Relaxed structures: Co4NiAl3

In Co4NiAl3, every Ni atom was replaced by Cu, Ru or Pt. Each began in the structure of Co4NiAl3, and the atoms and the lattice relaxed within its symmetry.

Co4NiAl3 (P4mm), spin-polarized, unstable to distortion according to a learned potential, relaxed in r2SCAN (GPAW):
{"group": "P4mm", "cell": {"a": 2.917, "c": 11.13}, "sites": [["Al", "1a", 0, 0, 0.4795], ["Al", "1b", 0.5, 0.5, 0.6384], ["Al", "1b", 0.5, 0.5, 0.8807], ["Co", "1a", 0, 0, 0.0078], ["Co", "1a", 0, 0, 0.2404], ["Co", "1a", 0, 0, 0.7494], ["Co", "1b", 0.5, 0.5, 0.1311], ["Ni", "1b", 0.5, 0.5, 0.3726]]}

Co4CuAl3 (P4mm), spin-polarized, relaxed in r2SCAN (GPAW):
{"group": "P4mm", "cell": {"a": 2.941, "c": 11.141}, "sites": [["Al", "1a", 0, 0, 0.4832], ["Al", "1b", 0.5, 0.5, 0.6416], ["Al", "1b", 0.5, 0.5, 0.882], ["Co", "1a", 0, 0, 0.0082], ["Co", "1a", 0, 0, 0.2372], ["Co", "1a", 0, 0, 0.7507], ["Co", "1b", 0.5, 0.5, 0.1295], ["Cu", "1b", 0.5, 0.5, 0.3676]]}

Co4RuAl3 (P4mm), spin-polarized, relaxed in r2SCAN (GPAW) (doubtful):
{"group": "P4mm", "cell": {"a": 2.946, "c": 11.383}, "sites": [["Al", "1a", 0, 0, 0.4923], ["Al", "1b", 0.5, 0.5, 0.6439], ["Al", "1b", 0.5, 0.5, 0.8792], ["Co", "1a", 0, 0, 0.0043], ["Co", "1a", 0, 0, 0.236], ["Co", "1a", 0, 0, 0.7503], ["Co", "1b", 0.5, 0.5, 0.121], ["Ru", "1b", 0.5, 0.5, 0.373]]}

Co4PtAl3 (P4mm), spin-polarized, unstable to distortion according to a learned potential, relaxed in r2SCAN (GPAW):
{"group": "P4mm", "cell": {"a": 2.989, "c": 11.254}, "sites": [["Al", "1a", 0, 0, 0.4952], ["Al", "1b", 0.5, 0.5, 0.6473], ["Al", "1b", 0.5, 0.5, 0.8825], ["Co", "1a", 0, 0, 0.0027], ["Co", "1a", 0, 0, 0.2225], ["Co", "1a", 0, 0, 0.7501], ["Co", "1b", 0.5, 0.5, 0.1235], ["Pt", "1b", 0.5, 0.5, 0.3762]]}
